Relaxed structures: Mo4S7Se

The amount of Cl in Mo4S7Se was varied, by putting it in place of one S atom (site 2 of 7) in cells of 24 and 12 atoms. In each cell the atoms and the lattice relaxed.

Cl substituting for S (site 2 of 7) in Mo4S7Se (Cm), 7.14% Cl, relaxed in PBE+D3(BJ):
24
Lattice="-1.1113 3.1607 5.3637 1.1122 3.1617 -5.3641 -11.3898 -1.5818 -5.1425" pbc="T T T"
Mo -7.643 1.579 -8.102
S -9.545 1.58 -6.634
S -6.488 1.579 -5.994
Mo -8.204 -0.002 -5.419
Mo -8.204 3.162 -5.419
S -3.821 3.169 -4.523
S -10.105 -0.002 -3.946
S -0.743 3.146 -3.872
S -10.106 3.161 -3.946
S -7.04 0 -3.315
S -7.04 3.159 -3.316
Mo -8.757 1.58 -2.737
Mo -2.648 3.146 -2.439
S -4.346 1.58 -1.82
Cl -4.46 4.74 -1.848
S -10.66 1.579 -1.27
Se -1.136 1.58 -1.173
Se -1.159 4.742 -1.163
S -7.597 1.579 -0.632
Mo -3.204 1.583 0.293
Mo -3.217 4.739 0.311
S -4.937 3.154 0.839
S -1.852 3.176 1.492
Mo -3.758 3.176 2.921

Cl substituting for S (site 2 of 7) in Mo4S7Se (Cm), 14.3% Cl, relaxed in PBE+D3(BJ):
12
Lattice="0 3.1614 0 -1.1093 0 5.3347 11.5681 -1.5807 5.1566" pbc="T T T"
S 1.314 1.581 1.189
Mo 2.669 0 2.391
Cl 6.968 0 3.325
S 0.764 0 3.846
S 3.828 0 4.494
Mo 2.106 1.581 5.056
Mo 8.361 0 5.372
S 6.664 1.581 6.017
S 9.663 1.581 6.65
S 3.273 1.581 7.151
Mo 7.796 1.581 8.154
Se 9.347 0 9.302
